Relaxed structures: MnPd2Li

In MnPd2Li, one Li atom in 8 was replaced by Sn or Bi. All runs used one cell of 32 atoms, in which the atoms and the lattice relaxed.

MnPd2Li (Fm-3m), spin-polarized, relaxed in r2SCAN:
{"group": "Fm-3m", "cell": {"a": 6.088}, "sites": [["Li", "4b", 0, 0, 0.5], ["Mn", "4a", 0, 0, 0], ["Pd", "8c", 0.25, 0.25, 0.25]]}

Sn substituting for Li in MnPd2Li (Fm-3m), 1 in 8, spin-polarized, relaxed in PBEsol:
{"group": "Fm-3m", "cell": {"a": 12.112}, "sites": [["Li", "4b", 0, 0, 0.5], ["Li", "24d", 0, 0.25, 0.25], ["Mn", "8c", 0.25, 0.25, 0.25], ["Mn", "24e", 0, 0, 0.253], ["Pd", "32f", 0.1253, 0.1253, 0.3747], ["Pd", "32f", 0.1279, 0.1279, 0.1279], ["Sn", "4a", 0, 0, 0]]}

Sn substituting for Li in MnPd2Li (Fm-3m), 1 in 8, spin-polarized, relaxed in r2SCAN:
{"group": "Fm-3m", "cell": {"a": 12.266}, "sites": [["Li", "4a", 0, 0, 0], ["Li", "24d", 0, 0.25, 0.25], ["Mn", "8c", 0.25, 0.25, 0.25], ["Mn", "24e", 0, 0, 0.2466], ["Pd", "32f", 0.1256, 0.1256, 0.1256], ["Pd", "32f", 0.1273, 0.1273, 0.3727], ["Sn", "4b", 0, 0, 0.5]]}

Bi substituting for Li in MnPd2Li (Fm-3m), 1 in 8, spin-polarized, relaxed in PBEsol:
{"group": "Fm-3m", "cell": {"a": 12.161}, "sites": [["Bi", "4b", 0, 0, 0.5], ["Li", "4a", 0, 0, 0], ["Li", "24d", 0, 0.25, 0.25], ["Mn", "8c", 0.25, 0.25, 0.25], ["Mn", "24e", 0, 0, 0.2455], ["Pd", "32f", 0.1252, 0.1252, 0.1252], ["Pd", "32f", 0.1297, 0.1297, 0.3703]]}

Bi substituting for Li in MnPd2Li (Fm-3m), 1 in 8, spin-polarized, relaxed in r2SCAN:
{"group": "Fm-3m", "cell": {"a": 12.319}, "sites": [["Bi", "4a", 0, 0, 0], ["Li", "4b", 0, 0, 0.5], ["Li", "24d", 0, 0.25, 0.25], ["Mn", "8c", 0.25, 0.25, 0.25], ["Mn", "24e", 0, 0, 0.255], ["Pd", "32f", 0.1255, 0.1255, 0.3745], ["Pd", "32f", 0.1292, 0.1292, 0.1292]]}
